Relaxed structures: InGa5Bi6

Hydrostatic pressure was applied to InGa5Bi6. The atoms and the lattice relaxed at each pressure.

InGa5Bi6 (P3m1), relaxed in optPBE-vdW (VASP):
{"group": "P3m1", "cell": {"a": 4.621, "c": 22.764}, "sites": [["Bi", "1a", 0, 0, 0.2104], ["Bi", "1a", 0, 0, 0.7001], ["Bi", "1b", "1/3", "2/3", 0.374], ["Bi", "1b", "1/3", "2/3", 0.8837], ["Bi", "1c", "2/3", "1/3", 0.0469], ["Bi", "1c", "2/3", "1/3", 0.5372], ["Ga", "1a", 0, 0, 0.3337], ["Ga", "1b", "1/3", "2/3", 0.0066], ["Ga", "1b", "1/3", "2/3", 0.4971], ["Ga", "1c", "2/3", "1/3", 0.1704], ["Ga", "1c", "2/3", "1/3", 0.6602], ["In", "1a", 0, 0, 0.8298]]}

InGa5Bi6 (P3m1), relaxed in r2SCAN+rVV10 (our DFT code):
{"group": "P3m1", "cell": {"a": 4.527, "c": 22.049}, "sites": [["Bi", "1a", 0, 0, 0.2096], ["Bi", "1a", 0, 0, 0.7003], ["Bi", "1b", "1/3", "2/3", 0.3733], ["Bi", "1b", "1/3", "2/3", 0.8829], ["Bi", "1c", "2/3", "1/3", 0.0461], ["Bi", "1c", "2/3", "1/3", 0.5368], ["Ga", "1a", 0, 0, 0.3338], ["Ga", "1b", "1/3", "2/3", 0.0068], ["Ga", "1b", "1/3", "2/3", 0.4974], ["Ga", "1c", "2/3", "1/3", 0.1704], ["Ga", "1c", "2/3", "1/3", 0.6609], ["In", "1a", 0, 0, 0.8316]]}

InGa5Bi6 (P3m1), at 2 GPa, relaxed in r2SCAN (our DFT code):
{"group": "P3m1", "cell": {"a": 4.485, "c": 21.852}, "sites": [["Bi", "1a", 0, 0, 0.2096], ["Bi", "1a", 0, 0, 0.7001], ["Bi", "1b", "1/3", "2/3", 0.3732], ["Bi", "1b", "1/3", "2/3", 0.8831], ["Bi", "1c", "2/3", "1/3", 0.0462], ["Bi", "1c", "2/3", "1/3", 0.5367], ["Ga", "1a", 0, 0, 0.3339], ["Ga", "1b", "1/3", "2/3", 0.0069], ["Ga", "1b", "1/3", "2/3", 0.4974], ["Ga", "1c", "2/3", "1/3", 0.1705], ["Ga", "1c", "2/3", "1/3", 0.6608], ["In", "1a", 0, 0, 0.8314]]}

InGa5Bi6 (P3m1), at 2 GPa, relaxed in PBEsol (our DFT code):
{"group": "P3m1", "cell": {"a": 4.468, "c": 21.739}, "sites": [["Bi", "1a", 0, 0, 0.2096], ["Bi", "1a", 0, 0, 0.7], ["Bi", "1b", "1/3", "2/3", 0.3732], ["Bi", "1b", "1/3", "2/3", 0.8831], ["Bi", "1c", "2/3", "1/3", 0.0462], ["Bi", "1c", "2/3", "1/3", 0.5365], ["Ga", "1a", 0, 0, 0.334], ["Ga", "1b", "1/3", "2/3", 0.0071], ["Ga", "1b", "1/3", "2/3", 0.4975], ["Ga", "1c", "2/3", "1/3", 0.1707], ["Ga", "1c", "2/3", "1/3", 0.6609], ["In", "1a", 0, 0, 0.8312]]}

InGa5Bi6 (P3m1), at 2 GPa, relaxed in r2SCAN+rVV10 (our DFT code):
{"group": "P3m1", "cell": {"a": 4.464, "c": 21.745}, "sites": [["Bi", "1a", 0, 0, 0.2096], ["Bi", "1a", 0, 0, 0.7], ["Bi", "1b", "1/3", "2/3", 0.3732], ["Bi", "1b", "1/3", "2/3", 0.8832], ["Bi", "1c", "2/3", "1/3", 0.0463], ["Bi", "1c", "2/3", "1/3", 0.5366], ["Ga", "1a", 0, 0, 0.3339], ["Ga", "1b", "1/3", "2/3", 0.007], ["Ga", "1b", "1/3", "2/3", 0.4974], ["Ga", "1c", "2/3", "1/3", 0.1706], ["Ga", "1c", "2/3", "1/3", 0.6608], ["In", "1a", 0, 0, 0.8313]]}

InGa5Bi6 (P3m1), at 4 GPa, relaxed in r2SCAN (our DFT code):
{"group": "P3m1", "cell": {"a": 4.43, "c": 21.595}, "sites": [["Bi", "1a", 0, 0, 0.2097], ["Bi", "1a", 0, 0, 0.6999], ["Bi", "1b", "1/3", "2/3", 0.3732], ["Bi", "1b", "1/3", "2/3", 0.8834], ["Bi", "1c", "2/3", "1/3", 0.0464], ["Bi", "1c", "2/3", "1/3", 0.5366], ["Ga", "1a", 0, 0, 0.3339], ["Ga", "1b", "1/3", "2/3", 0.0072], ["Ga", "1b", "1/3", "2/3", 0.4974], ["Ga", "1c", "2/3", "1/3", 0.1707], ["Ga", "1c", "2/3", "1/3", 0.6607], ["In", "1a", 0, 0, 0.831]]}

InGa5Bi6 (P3m1), at 4 GPa, relaxed in PBEsol (our DFT code):
{"group": "P3m1", "cell": {"a": 4.414, "c": 21.465}, "sites": [["Bi", "1a", 0, 0, 0.2096], ["Bi", "1a", 0, 0, 0.6998], ["Bi", "1b", "1/3", "2/3", 0.3731], ["Bi", "1b", "1/3", "2/3", 0.8833], ["Bi", "1c", "2/3", "1/3", 0.0463], ["Bi", "1c", "2/3", "1/3", 0.5364], ["Ga", "1a", 0, 0, 0.3341], ["Ga", "1b", "1/3", "2/3", 0.0074], ["Ga", "1b", "1/3", "2/3", 0.4975], ["Ga", "1c", "2/3", "1/3", 0.1708], ["Ga", "1c", "2/3", "1/3", 0.6608], ["In", "1a", 0, 0, 0.831]]}

InGa5Bi6 (P3m1), at 4 GPa, relaxed in r2SCAN+rVV10 (our DFT code):
{"group": "P3m1", "cell": {"a": 4.412, "c": 21.497}, "sites": [["Bi", "1a", 0, 0, 0.2097], ["Bi", "1a", 0, 0, 0.6997], ["Bi", "1b", "1/3", "2/3", 0.3731], ["Bi", "1b", "1/3", "2/3", 0.8835], ["Bi", "1c", "2/3", "1/3", 0.0464], ["Bi", "1c", "2/3", "1/3", 0.5365], ["Ga", "1a", 0, 0, 0.334], ["Ga", "1b", "1/3", "2/3", 0.0073], ["Ga", "1b", "1/3", "2/3", 0.4974], ["Ga", "1c", "2/3", "1/3", 0.1708], ["Ga", "1c", "2/3", "1/3", 0.6607], ["In", "1a", 0, 0, 0.8309]]}

InGa5Bi6 (P3m1), at 8 GPa, relaxed in r2SCAN (our DFT code):
{"group": "P3m1", "cell": {"a": 4.342, "c": 21.184}, "sites": [["Bi", "1a", 0, 0, 0.2098], ["Bi", "1a", 0, 0, 0.6994], ["Bi", "1b", "1/3", "2/3", 0.3731], ["Bi", "1b", "1/3", "2/3", 0.8839], ["Bi", "1c", "2/3", "1/3", 0.0467], ["Bi", "1c", "2/3", "1/3", 0.5364], ["Ga", "1a", 0, 0, 0.334], ["Ga", "1b", "1/3", "2/3", 0.0076], ["Ga", "1b", "1/3", "2/3", 0.4972], ["Ga", "1c", "2/3", "1/3", 0.1709], ["Ga", "1c", "2/3", "1/3", 0.6604], ["In", "1a", 0, 0, 0.8305]]}

InGa5Bi6 (P3m1), at 8 GPa, relaxed in PBEsol (our DFT code):
{"group": "P3m1", "cell": {"a": 4.328, "c": 21.03}, "sites": [["Bi", "1a", 0, 0, 0.2096], ["Bi", "1a", 0, 0, 0.6992], ["Bi", "1b", "1/3", "2/3", 0.3729], ["Bi", "1b", "1/3", "2/3", 0.8838], ["Bi", "1c", "2/3", "1/3", 0.0465], ["Bi", "1c", "2/3", "1/3", 0.5361], ["Ga", "1a", 0, 0, 0.3342], ["Ga", "1b", "1/3", "2/3", 0.0079], ["Ga", "1b", "1/3", "2/3", 0.4975], ["Ga", "1c", "2/3", "1/3", 0.1711], ["Ga", "1c", "2/3", "1/3", 0.6606], ["In", "1a", 0, 0, 0.8304]]}

InGa5Bi6 (P3m1), at 8 GPa, relaxed in optPBE-vdW (VASP):
{"group": "P3m1", "cell": {"a": 4.392, "c": 21.365}, "sites": [["Bi", "1a", 0, 0, 0.2097], ["Bi", "1a", 0, 0, 0.6993], ["Bi", "1b", "1/3", "2/3", 0.373], ["Bi", "1b", "1/3", "2/3", 0.8837], ["Bi", "1c", "2/3", "1/3", 0.0465], ["Bi", "1c", "2/3", "1/3", 0.5362], ["Ga", "1a", 0, 0, 0.3342], ["Ga", "1b", "1/3", "2/3", 0.0078], ["Ga", "1b", "1/3", "2/3", 0.4975], ["Ga", "1c", "2/3", "1/3", 0.1711], ["Ga", "1c", "2/3", "1/3", 0.6606], ["In", "1a", 0, 0, 0.8305]]}

InGa5Bi6 (P3m1), at 8 GPa, relaxed in r2SCAN+rVV10 (our DFT code):
{"group": "P3m1", "cell": {"a": 4.327, "c": 21.099}, "sites": [["Bi", "1a", 0, 0, 0.2098], ["Bi", "1a", 0, 0, 0.6993], ["Bi", "1b", "1/3", "2/3", 0.373], ["Bi", "1b", "1/3", "2/3", 0.884], ["Bi", "1c", "2/3", "1/3", 0.0467], ["Bi", "1c", "2/3", "1/3", 0.5363], ["Ga", "1a", 0, 0, 0.3341], ["Ga", "1b", "1/3", "2/3", 0.0077], ["Ga", "1b", "1/3", "2/3", 0.4973], ["Ga", "1c", "2/3", "1/3", 0.171], ["Ga", "1c", "2/3", "1/3", 0.6604], ["In", "1a", 0, 0, 0.8304]]}
